BiSb3As4Te4 (Cm)

BiSb3As4Te4 was modelled from BiAsSe (C2/m) by replacing 75% of the Bi by Sb in an ordered pattern, then replacing Se by Te.

r2SCAN+D3(BJ): meta-GGA DFT (VASP), gave the structure
vdW-DF2: plane-wave DFT (VASP), relaxed for itself

Computing times, on virtual CPUs of a shared Intel Xeon server
Method | k-points | One run
r2SCAN+D3(BJ) (VASP) | 5×5×5 | not given
r2SCAN+D3(BJ) (GPAW) | 5×5×5 | 44 min on 8 CPUs
vdW-DF2 (VASP) | 5×5×5 | not given
r2SCAN+rVV10 (VASP) | 5×5×5 | not given
One run is the wall time to compute the 12-atom cell from scratch, at fixed geometry with those k-points, plus any analysis of its bands, orbitals and charges, which differs between methods.

A machine-learned potential finds that this structure, once disturbed, distorts and gains at least 12 meV per atom. vdW-DF2 is the second nonlocal van der Waals functional, made for molecules.

Property | Method and value
Formation energy (eV/atom) | r2SCAN+D3(BJ) gives 0.017, vdW-DF2 gives 0.002
Volume per atom (Å³) | r2SCAN+D3(BJ) gives 30.48, vdW-DF2 gives 36.22

It has no band gap in r2SCAN+D3(BJ). The machine-learned potential PET-MAD-S 1.6+D3(BJ) has no result, as it relaxes the crystal to another structure.

The crystal is monoclinic (Cm). Its primitive cell in POSCAR format:
BiSb3As4Te4
1.0
0 5.8563 0
-6.0133 0 -0.0797
3.0858 -2.9282 10.4281
As Te Sb Bi
4 4 3 1
Direct
0.0079 0.8106 0.0158
0.5081 0.3078 0.0163
0.492 0.6937 0.9839
0.9972 0.2027 0.9944
0.3236 0.0603 0.6473
0.8268 0.554 0.6536
0.1722 0.4332 0.3444
0.6713 0.9333 0.3426
0.1376 0.9407 0.2752
0.6376 0.4422 0.2753
0.3616 0.555 0.7233
0.864 0.0667 0.728

Bi has 1 As at 2.77 and 4 Te at 2.95 to 3.26 Å; Sb has 1 As at 2.69 to 2.71 and 4 Te at 2.82 to 3.38 Å.